Crystal record: CuGaTi2O6 (P4/mmm)

The starting structure is that of PbTiO3 (Pm-3m), with Pb replaced by equal parts of Cu and Ga in one ordered arrangement.

The geometry is from PBE (our DFT code, 420 eV cutoff) under symmetry constraints. Single-point runs followed with PBEsol+U (VASP; U = 3 eV on Ti d, U = 4 eV on Cu d). Values from the machine-learned potential MACE-MPA-0 follow a separate relaxation.

Computing times, on virtual CPUs of a shared Intel Xeon (Granite Rapids) server
Method | k-points | One run
PBE (our DFT code) | 8×8×4 | 3.4 min on 1 CPU
PBEsol+U (VASP) | 8×8×4 | not given
r2SCAN (our DFT code) | 8×8×4 | 2.4 min on 2 CPUs
MACE-MPA-0 | n/a | under 1 s on 1 CPU
One run is the wall time to compute the 10-atom cell from scratch, at fixed geometry with those k-points, plus any analysis of its bands, orbitals and charges, which differs between methods.

A machine-learned potential finds that this structure, once disturbed, distorts and gains at least 455 meV per atom. The density of states is a broadened average over interpolated bands, and can be 20% or more from the value at the Fermi level itself. PBE often misses the gap of magnetic compounds like this one. The spins were started parallel, and another order may lie lower.

The crystal is tetragonal, P4/mmm (No. 123), with a = 3.862 Å, c = 7.632 Å. Its sites are O 4i (0, 1/2, 0.227), 1c (1/2, 1/2, 0), 1d (1/2, 1/2, 1/2); Ti 2h (1/2, 1/2, 0.249); Cu 1b (0, 0, 1/2); Ga 1a (0, 0, 0).

At 0 K, MACE-MPA-0 finds it unstable, with imaginary vibration at the zone centre (down to 219i cm⁻¹).

Formation energy (eV/atom): PBE gives −1.703, MACE-MPA-0 gives −1.873
Spin moment per atom (μB): PBE gives 0.03, PBEsol+U gives 0.02
Volume per atom (Å³): PBE gives 11.38, MACE-MPA-0 gives 11.43
Density of states at E_F (states/eV per atom): PBE gives 0.62, PBEsol+U gives 0.43

It has no band gap in PBE, and the states at the Fermi level are mainly O p and Cu d. The hybrid HSE03 in our DFT code has no result, as its electronic state failed the program's own checks.